Cubic LaFeS3 from first principles

The starting structure is that of LaTiO3 (Pm-3m), with Ti replaced by Fe and O replaced by S.

How was it computed?
We optimised the atoms and lattice with plane-wave PBEsol in VASP, keeping the symmetry. We then ran r2SCAN (VASP) on the result. For comparison we relaxed it with the machine-learned potential SevenNet-0.

Computing times, on virtual CPUs of a shared server
Method | k-points | One run
PBEsol (VASP) | 9×9×9 | 2.6 min on 1 CPU
r2SCAN (VASP) | 9×9×9 | 6.8 min on 1 CPU
SevenNet-0 | n/a | under 1 s on 1 CPU
One run is the wall time to compute the 5-atom cell from scratch, at fixed geometry with those k-points, plus any analysis of its bands, orbitals and charges, which differs between methods.

A machine-learned potential finds that this structure, once disturbed, distorts and gains at least 133 meV per atom. The formation energy's elemental references include the S8 molecule. Bulk LaFeS3 was computed with parallel spins. At its relaxed geometry under PBEsol, the lower of two antiparallel starts ends about 60 meV per magnetic atom higher, and no other order was tried.

Where are the atoms?
data_LaFeS3
_symmetry_space_group_name_H-M 'Pm-3m'
_symmetry_Int_Tables_number 221
_cell_length_a 4.505
_cell_length_b 4.505
_cell_length_c 4.505
_cell_angle_alpha 90
_cell_angle_beta 90
_cell_angle_gamma 90
loop_
_atom_site_label
_atom_site_fract_x
_atom_site_fract_y
_atom_site_fract_z
S1 0 0.5 0.5
Fe1 0.5 0.5 0.5
La1 0 0 0

What is known of its stability?
At 0 K, SevenNet-0 finds it unstable, with imaginary vibration at the zone centre (down to 73i cm⁻¹).

What does the calculation predict?
Method | Formation energy (eV/atom) | Spin moment per atom (μB) | Volume per atom (Å³) | Bulk modulus (GPa)
PBEsol | −1.150 | 0.51 | 18.29 | n/a
SevenNet-0 | −1.161 | n/a | 18.42 | 84
r2SCAN | n/a | 0.65 | n/a | n/a

It has no band gap in PBEsol, and the states at the Fermi level are mainly Fe d.